Relaxed structures: U3ReO12

Biaxial strain was applied to U3ReO12 in the (110) plane. Positive strain is tensile. The atoms and the rest of the lattice relaxed, so that the only stress is the imposed one.

U3ReO12 (Im-3m), +0.75% biaxial strain in the (110) plane, spin-polarized, relaxed in PBEsol:
{"group": "Fmmm", "cell": {"a": 8.163, "b": 11.37, "c": 11.544}, "sites": [["O", "8f", 0.25, 0.25, 0.25], ["O", "8g", 0.2305, 0, 0], ["O", "16m", 0, 0.1181, 0.1172], ["O", "16m", 0, 0.1242, 0.3756], ["Re", "4a", 0, 0, 0], ["U", "4b", 0, 0, 0.5], ["U", "8c", 0, 0.25, 0.25]]}

U3ReO12 (Im-3m), +1.5% biaxial strain in the (110) plane, spin-polarized, relaxed in PBEsol:
{"group": "Fmmm", "cell": {"a": 8.224, "b": 11.282, "c": 11.63}, "sites": [["O", "8f", 0.25, 0.25, 0.25], ["O", "8g", 0.2266, 0, 0], ["O", "16m", 0, 0.1194, 0.1178], ["O", "16m", 0, 0.1234, 0.3765], ["Re", "4a", 0, 0, 0], ["U", "4b", 0, 0, 0.5], ["U", "8c", 0, 0.25, 0.25]]}

U3ReO12 (Im-3m), +1.5% biaxial strain in the (110) plane, spin-polarized, relaxed in r2SCAN (doubtful: the cells may be in different spin or electronic states, so their differences needn't come from the stated change):
{"group": "Fmmm", "cell": {"a": 8.261, "b": 11.351, "c": 11.682}, "sites": [["O", "8f", 0.25, 0.25, 0.25], ["O", "8g", 0.2255, 0, 0], ["O", "16m", 0, 0.1172, 0.1153], ["O", "16m", 0, 0.1223, 0.3779], ["Re", "4a", 0, 0, 0], ["U", "4b", 0, 0, 0.5], ["U", "8c", 0, 0.25, 0.25]]}

U3ReO12 (Im-3m), +2.25% biaxial strain in the (110) plane, spin-polarized, relaxed in PBEsol (doubtful):
{"group": "Fmmm", "cell": {"a": 8.285, "b": 11.198, "c": 11.716}, "sites": [["O", "8f", 0.25, 0.25, 0.25], ["O", "8g", 0.2228, 0, 0], ["O", "16m", 0, 0.1208, 0.1188], ["O", "16m", 0, 0.1227, 0.3777], ["Re", "4a", 0, 0, 0], ["U", "4b", 0, 0, 0.5], ["U", "8c", 0, 0.25, 0.25]]}

U3ReO12 (Im-3m), +2.25% biaxial strain in the (110) plane, spin-polarized, relaxed in r2SCAN (doubtful: the cells may be in different spin or electronic states, so their differences needn't come from the stated change):
{"group": "Fmmm", "cell": {"a": 8.322, "b": 11.278, "c": 11.769}, "sites": [["O", "8f", 0.25, 0.25, 0.25], ["O", "8g", 0.2248, 0, 0], ["O", "16m", 0, 0.1176, 0.1147], ["O", "16m", 0, 0.1269, 0.371], ["Re", "4a", 0, 0, 0], ["U", "4b", 0, 0, 0.5], ["U", "8c", 0, 0.25, 0.25]]}

U3ReO12 (Im-3m), +2.25% biaxial strain in the (110) plane, other dimensions held, spin-polarized, relaxed in PBEsol:
{"group": "Fmmm", "cell": {"a": 8.285, "b": 11.458, "c": 11.716}, "sites": [["O", "8f", 0.25, 0.25, 0.25], ["O", "8g", 0.225, 0, 0], ["O", "16m", 0, 0.1186, 0.1175], ["O", "16m", 0, 0.1232, 0.3768], ["Re", "4a", 0, 0, 0], ["U", "4b", 0, 0, 0.5], ["U", "8c", 0, 0.25, 0.25]]}

U3ReO12 (Im-3m), +2.25% biaxial strain in the (110) plane, other dimensions held, spin-polarized, relaxed in r2SCAN (doubtful: the cells may be in different spin or electronic states, so their differences needn't come from the stated change):
{"group": "Fmmm", "cell": {"a": 8.322, "b": 11.51, "c": 11.769}, "sites": [["O", "8f", 0.25, 0.25, 0.25], ["O", "8g", 0.224, 0, 0], ["O", "16m", 0, 0.1168, 0.1154], ["O", "16m", 0, 0.1219, 0.3783], ["Re", "4a", 0, 0, 0], ["U", "4b", 0, 0, 0.5], ["U", "8c", 0, 0.25, 0.25]]}
